Relaxed structures: Ta4Cu3

In Ta4Cu3, a fraction x of the Ta atoms was replaced by Ti. Every composition used one cell of 7 atoms with 4 of these sites, and the atoms and the lattice relaxed.

Ta4Cu3 (P6/mmm), relaxed in PBEsol (our DFT code):
{"group": "P6/mmm", "cell": {"a": 4.891, "c": 5.028}, "sites": [["Cu", "3g", 0, 0.5, 0.5], ["Ta", "2c", "1/3", "2/3", 0], ["Ta", "2e", 0, 0, 0.2431]]}

Ta4Cu3 (P6/mmm), relaxed in LDA (GPAW):
{"group": "P6/mmm", "cell": {"a": 4.849, "c": 4.986}, "sites": [["Cu", "3g", 0, 0.5, 0.5], ["Ta", "2c", "1/3", "2/3", 0], ["Ta", "2e", 0, 0, 0.243]]}

Ta4Cu3 (P6/mmm), relaxed in mBEEF (VASP):
{"group": "P6/mmm", "cell": {"a": 4.875, "c": 5.005}, "sites": [["Cu", "3g", 0, 0.5, 0.5], ["Ta", "2c", "1/3", "2/3", 0], ["Ta", "2e", 0, 0, 0.2427]]}

Ta4Cu3 (P6/mmm), relaxed in r2SCAN+SOC (our DFT code):
{"group": "P6/mmm", "cell": {"a": 4.923, "c": 5.046}, "sites": [["Cu", "3g", 0, 0.5, 0.5], ["Ta", "2c", "1/3", "2/3", 0], ["Ta", "2e", 0, 0, 0.2425]]}

Ta4Cu3 (P6/mmm), relaxed in HSEsol (our DFT code):
{"group": "P6/mmm", "cell": {"a": 4.907, "c": 5.012}, "sites": [["Cu", "3g", 0, 0.5, 0.5], ["Ta", "2c", "1/3", "2/3", 0], ["Ta", "2e", 0, 0, 0.2415]]}

Ta4Cu3 (P6/mmm), relaxed in HSE06 (our DFT code):
{"group": "P6/mmm", "cell": {"a": 4.95, "c": 5.056}, "sites": [["Cu", "3g", 0, 0.5, 0.5], ["Ta", "2c", "1/3", "2/3", 0], ["Ta", "2e", 0, 0, 0.2411]]}

Ta3TiCu3 (P-6m2), relaxed in PBEsol (our DFT code):
{"group": "P-6m2", "cell": {"a": 4.866, "c": 5.035}, "sites": [["Cu", "3k", 0.1671, 0.3343, 0.5], ["Ta", "1c", "1/3", "2/3", 0], ["Ta", "2i", "2/3", "1/3", 0.2424], ["Ti", "1a", 0, 0, 0]]}

Ta3TiCu3 (P-6m2), relaxed in r2SCAN+SOC (our DFT code):
{"group": "P-6m2", "cell": {"a": 4.899, "c": 5.054}, "sites": [["Cu", "3k", 0.1672, 0.3344, 0.5], ["Ta", "1c", "1/3", "2/3", 0], ["Ta", "2i", "2/3", "1/3", 0.2421], ["Ti", "1a", 0, 0, 0]]}

Ta2Ti2Cu3 (P3m1), relaxed in PBEsol (our DFT code):
{"group": "P3m1", "cell": {"a": 4.852, "c": 4.946}, "sites": [["Cu", "3d", 0.0006, 0.5003, 0.4987], ["Ta", "1a", 0, 0, 0.7603], ["Ta", "1b", "1/3", "2/3", 0.9989], ["Ti", "1a", 0, 0, 0.2421], ["Ti", "1c", "2/3", "1/3", 0.0028]]}

Ta2Ti2Cu3 (P3m1), relaxed in LDA (GPAW):
{"group": "P3m1", "cell": {"a": 4.807, "c": 4.894}, "sites": [["Cu", "3d", 0.0004, 0.5002, 0.4985], ["Ta", "1a", 0, 0, 0.7608], ["Ta", "1b", "1/3", "2/3", 0.9986], ["Ti", "1a", 0, 0, 0.243], ["Ti", "1c", "2/3", "1/3", 0.0023]]}

Ta2Ti2Cu3 (P3m1), relaxed in mBEEF (VASP):
{"group": "P3m1", "cell": {"a": 4.85, "c": 4.954}, "sites": [["Cu", "3d", 0.0013, 0.5006, 0.4988], ["Ta", "1a", 0, 0, 0.7621], ["Ta", "1b", "1/3", "2/3", 0.9962], ["Ti", "1a", 0, 0, 0.2436], ["Ti", "1c", "2/3", "1/3", 0.0019]]}

Ta2Ti2Cu3 (P3m1), relaxed in r2SCAN+SOC (our DFT code):
{"group": "P3m1", "cell": {"a": 4.887, "c": 4.969}, "sites": [["Cu", "3d", 0.0007, 0.5004, 0.4989], ["Ta", "1a", 0, 0, 0.7604], ["Ta", "1b", "1/3", "2/3", 0.999], ["Ti", "1a", 0, 0, 0.2416], ["Ti", "1c", "2/3", "1/3", 0.0023]]}

Ta2Ti2Cu3 (P3m1), relaxed in HSEsol (our DFT code):
{"group": "P3m1", "cell": {"a": 4.879, "c": 4.917}, "sites": [["Cu", "3d", 0.0007, 0.5004, 0.4983], ["Ta", "1a", 0, 0, 0.7623], ["Ta", "1b", "1/3", "2/3", 0.998], ["Ti", "1a", 0, 0, 0.2406], ["Ti", "1c", "2/3", "1/3", 0.0041]]}

Ta2Ti2Cu3 (P3m1), relaxed in HSE06 (our DFT code):
{"group": "P3m1", "cell": {"a": 4.932, "c": 4.958}, "sites": [["Cu", "3d", 0.0008, 0.5004, 0.4984], ["Ta", "1a", 0, 0, 0.7631], ["Ta", "1b", "1/3", "2/3", 0.9974], ["Ti", "1a", 0, 0, 0.2404], ["Ti", "1c", "2/3", "1/3", 0.004]]}

TaTi3Cu3 (P6mm), relaxed in PBEsol (our DFT code):
{"group": "P6mm", "cell": {"a": 4.855, "c": 4.921}, "sites": [["Cu", "3c", 0, 0.5, 0.4992], ["Ta", "1a", 0, 0, 0.7585], ["Ti", "1a", 0, 0, 0.2399], ["Ti", "2b", "1/3", "2/3", 0.002]]}

TaTi3Cu3 (P6mm), relaxed in r2SCAN+SOC (our DFT code):
{"group": "P6mm", "cell": {"a": 4.894, "c": 4.944}, "sites": [["Cu", "3c", 0, 0.5, 0.4994], ["Ta", "1a", 0, 0, 0.7584], ["Ti", "1a", 0, 0, 0.2401], ["Ti", "2b", "1/3", "2/3", 0.0016]]}

Ti4Cu3 (P6/mmm), relaxed in PBEsol (our DFT code):
{"group": "P6/mmm", "cell": {"a": 4.845, "c": 4.844}, "sites": [["Cu", "3g", 0, 0.5, 0.5], ["Ti", "2c", "1/3", "2/3", 0], ["Ti", "2e", 0, 0, 0.2393]]}

Ti4Cu3 (P6/mmm), relaxed in LDA (GPAW):
{"group": "P6/mmm", "cell": {"a": 4.797, "c": 4.775}, "sites": [["Cu", "3g", 0, 0.5, 0.5], ["Ti", "2c", "1/3", "2/3", 0], ["Ti", "2e", 0, 0, 0.2384]]}

Ti4Cu3 (P6/mmm), relaxed in r2SCAN+SOC (our DFT code):
{"group": "P6/mmm", "cell": {"a": 4.886, "c": 4.877}, "sites": [["Cu", "3g", 0, 0.5, 0.5], ["Ti", "2c", "1/3", "2/3", 0], ["Ti", "2e", 0, 0, 0.2393]]}

Ti4Cu3 (P6/mmm), relaxed in HSEsol (our DFT code):
{"group": "P6/mmm", "cell": {"a": 4.876, "c": 4.819}, "sites": [["Cu", "3g", 0, 0.5, 0.5], ["Ti", "2c", "1/3", "2/3", 0], ["Ti", "2e", 0, 0, 0.2354]]}
